Hexagonal SrPt3Sn2 from first principles

SrPt3Sn2 was built from SrPt3Al2 (P6/mmm) by replacing Al by Ga, then replacing Ga by Sn.

Method
The geometry is from r2SCAN (our DFT code, 500 eV cutoff) under symmetry constraints. Values from the hybrid HSE06 (our DFT code) and PBEsol (our DFT code) follow a separate relaxation.

Computing times, on virtual CPUs of a shared AMD EPYC server
Method | k-points | One run
r2SCAN (our DFT code) | 7×7×9 | 36 s on 1 CPU
r2SCAN (VASP) | 7×7×9 | not given
PBEsol (our DFT code) | 7×7×9 | 29 s on 1 CPU
rSCAN (VASP) | 7×7×9 | not given
TM (VASP) | 7×7×9 | not given
HSE06 (our DFT code) | 6×6×7 | 37 s on 4 CPUs
HSEsol+SOC (our DFT code) | 6×6×7 | 84 s on 16 CPUs
One run is the wall time to compute the 6-atom cell from scratch, at fixed geometry with those k-points, plus any analysis of its bands, orbitals and charges, which differs between methods.

A machine-learned potential finds that this structure, once disturbed, distorts and gains at least 10 meV per atom. HSE06 tends to make a metal's bands too wide and its moments too large, so a GGA is often nearer to measurement. The density of states is a broadened average over interpolated bands, and can be 20% or more from the value at the Fermi level itself.

Structure
The crystal is hexagonal (P6/mmm). Its primitive cell in JSON:
{"lattice_angstrom": [[5.9283, 0.0, 0.0], [-2.9642, 5.1341, 0.0], [0.0, 0.0, 4.1986]], "species": ["Sn", "Sn", "Sr", "Pt", "Pt", "Pt"], "fractional": [[0.3333, 0.6667, 0.0], [0.6667, 0.3333, 0.0], [0.0, 0.0, 0.0], [0.5, 0.0, 0.5], [0.5, 0.5, 0.5], [0.0, 0.5, 0.5]]}

Properties
Property | r2SCAN | HSE06 | PBEsol
Formation energy (eV/atom) | −0.673 | −0.768 | −0.635
Volume per atom (Å³) | 21.30 | 21.20 | 20.74
Bulk modulus (GPa) | n/a | n/a | 117
Density of states at E_F (states/eV per atom) | 0.65 | 0.48 | 0.64
Shear modulus (GPa) | n/a | n/a | 37
Debye temperature from elasticity (K) | n/a | n/a | 212

It has no band gap in r2SCAN. It has none in HSE06 or HSEsol+SOC either.

Stability
At 0 K, r2SCAN finds it unstable, with imaginary vibration at the zone centre (down to 37i cm⁻¹).